Relaxed structures: SnSiGe2

Biaxial strain was applied to SnSiGe2 in the (001) plane. Positive strain is tensile. Indices refer to the conventional cell of the ordered crystal (Fmm2). The atoms and the rest of the lattice relaxed, so that the only stress is the imposed one.

SnSiGe2 (Fmm2), +1% biaxial strain in the (001) plane, relaxed in PBEsol (VASP):
{"group": "Fmm2", "cell": {"a": 4.168, "b": 9.984, "c": 10.186}, "sites": [["Ge", "8c", 0, 0.1815, 0.9915], ["Si", "4a", 0, 0, 0.8324], ["Sn", "4a", 0, 0, 0.1846]]}

SnSiGe2 (Fmm2), +2% biaxial strain in the (001) plane, relaxed in PBEsol (VASP):
{"group": "Fmm2", "cell": {"a": 4.21, "b": 10.083, "c": 10.094}, "sites": [["Ge", "8c", 0, 0.1822, 0.9913], ["Si", "4a", 0, 0, 0.8326], ["Sn", "4a", 0, 0, 0.1848]]}

SnSiGe2 (Fmm2), +3% biaxial strain in the (001) plane, relaxed in PBEsol (VASP):
{"group": "Fmm2", "cell": {"a": 4.251, "b": 10.182, "c": 9.995}, "sites": [["Ge", "8c", 0, 0.183, 0.9911], ["Si", "4a", 0, 0, 0.8328], ["Sn", "4a", 0, 0, 0.1851]]}

SnSiGe2 (Fmm2), +3% biaxial strain in the (001) plane, other dimensions held, relaxed in PBEsol (VASP):
{"group": "Fmm2", "cell": {"a": 4.251, "b": 10.182, "c": 10.274}, "sites": [["Ge", "8c", 0, 0.1814, 0.9913], ["Si", "4a", 0, 0, 0.8327], ["Sn", "4a", 0, 0, 0.1847]]}
